La2ZrO5 (Pnma)

La2ZrO5 was modelled from La2TiO5 (Pnma) by replacing Ti by Zr.

How was it computed?
VASP relaxed the cell in r2SCAN, with PBE PAW potentials (O, Zr_sv, La), a 520 eV cutoff, Gaussian smearing of 0.02 eV. That geometry also served for the hybrid HSE03 (VASP). A copy was also relaxed with PBEsol (VASP) and the machine-learned potential MACE-MPA-0.

Computing times, on virtual CPUs of a shared server
Method | k-points | One run
r2SCAN (VASP) | 2×5×2 | not given
PBEsol (VASP) | 2×5×2 | not given
TPSS (Quantum ESPRESSO) | 2×5×2 | 16 min on 16 CPUs
HSE03 (VASP) | 1×3×1 | not given
MACE-MPA-0 | n/a | 1 s on 1 CPU
One run is the wall time to compute the 32-atom cell from scratch, at fixed geometry with those k-points, plus any analysis of its bands, orbitals and charges, which differs between methods.

Where are the atoms?
The crystal is orthorhombic, Pnma (No. 62), with a = 11.196 Å, b = 3.947 Å, c = 11.931 Å. Its sites are O 4c (0.4919, 1/4, 0.3406), 4c (0.2395, 1/4, 0.2335), 4c (0.2374, 1/4, 0.8874), 4c (0.0034, 1/4, 0.6021), 4c (0.2305, 3/4, 0.0481); Zr 4c (0.3238, 1/4, 0.3841); La 4c (0.1129, 3/4, 0.2232), 4c (0.3681, 1/4, 0.0633). La has 7 O at 2.43 to 2.58 Å; Zr has 5 O at 1.95 to 2.09 Å.

What does the calculation predict?
Band gap (eV): r2SCAN gives 4.58, HSE03 gives 5.31, PBEsol gives 4.06
Formation energy (eV/atom): r2SCAN gives −3.811, PBEsol gives −3.569, MACE-MPA-0 gives −3.631
Volume per atom (Å³): r2SCAN gives 16.48, PBEsol gives 16.11, MACE-MPA-0 gives 16.78
Bulk modulus (GPa): MACE-MPA-0 gives 114
Harmonic-mean electron mass (m_e): r2SCAN gives 0.615, PBEsol gives 0.580
Harmonic-mean hole mass (m_e): r2SCAN gives 3.54, PBEsol gives 2.76

In r2SCAN the gap is indirect; the valence edge is mainly O p.

What is known of its stability?
At 0 K, MACE-MPA-0 finds no imaginary vibration in a supercell of 64 atoms.